Relaxed structures: Pt2CdZn

The outermost plane of Cd on both faces of a (110) film of Pt2CdZn was replaced by Li, Ag or In. The film has 16 atoms in its cell. They relaxed, at the in-plane lattice that an earlier step gave it.

A (110) film of Pt2CdZn, about 8 Å thick, relaxed in PBEsol (Quantum ESPRESSO):
16
Lattice="7.2946 0 0 0 4.0996 0 0 0 19.1495" pbc="T T F"
Cd 3.647 2.05 6.296
Zn 0 2.05 6.414
Pt 1.601 0 6.652
Pt 5.693 0 6.652
Cd 3.647 0 8.522
Pt 1.679 2.05 8.542
Pt 5.615 2.05 8.542
Zn 0 0 8.637
Zn 0 2.05 10.512
Pt 1.679 0 10.608
Pt 5.615 0 10.608
Cd 3.647 2.05 10.627
Pt 1.601 2.05 12.497
Pt 5.693 2.05 12.497
Zn 0 0 12.735
Cd 3.647 0 12.853

A (110) film of Pt2CdZn, about 8 Å thick, with Li for the outermost Cd, relaxed in PBEsol (Quantum ESPRESSO):
16
Lattice="7.2946 0 0 0 4.0996 0 0 0 19.5732" pbc="T T F"
Zn 0 2.05 6.646
Li 3.647 2.05 6.577
Pt 1.471 0 6.93
Pt 5.823 0 6.93
Cd 3.647 0 8.604
Pt 1.767 2.05 8.761
Pt 5.528 2.05 8.761
Zn 0 0 8.953
Zn 0 2.05 10.62
Pt 1.767 0 10.813
Pt 5.528 0 10.813
Cd 3.647 2.05 10.969
Pt 1.471 2.05 12.644
Pt 5.823 2.05 12.644
Zn 0 0 12.927
Li 3.647 0 12.997

A (110) film of Pt2CdZn, about 8 Å thick, with Ag for the outermost Cd, relaxed in PBEsol (Quantum ESPRESSO):
16
Lattice="7.2946 0 0 0 4.0996 0 0 0 19.5732" pbc="T T F"
Ag 3.647 2.05 6.628
Zn 0 2.05 6.659
Pt 1.547 0 6.885
Pt 5.747 0 6.885
Cd 3.647 0 8.672
Pt 1.71 2.05 8.766
Pt 5.584 2.05 8.766
Zn 0 0 8.882
Zn 0 2.05 10.692
Pt 1.71 0 10.807
Pt 5.584 0 10.807
Cd 3.647 2.05 10.901
Pt 1.547 2.05 12.689
Pt 5.747 2.05 12.689
Zn 0 0 12.914
Ag 3.647 0 12.945

A (110) film of Pt2CdZn, about 8 Å thick, with In for the outermost Cd, relaxed in PBEsol (Quantum ESPRESSO):
16
Lattice="7.2946 0 0 0 4.0996 0 0 0 19.5732" pbc="T T F"
In 3.647 2.05 6.43
Zn 0 2.05 6.639
Pt 1.712 0 6.831
Pt 5.583 0 6.831
Zn 0 0 8.761
Cd 3.647 0 8.779
Pt 1.64 2.05 8.768
Pt 5.655 2.05 8.768
Pt 1.64 0 10.805
Pt 5.655 0 10.805
Zn 0 2.05 10.812
Cd 3.647 2.05 10.794
Pt 1.712 2.05 12.742
Pt 5.583 2.05 12.742
Zn 0 0 12.934
In 3.647 0 13.143
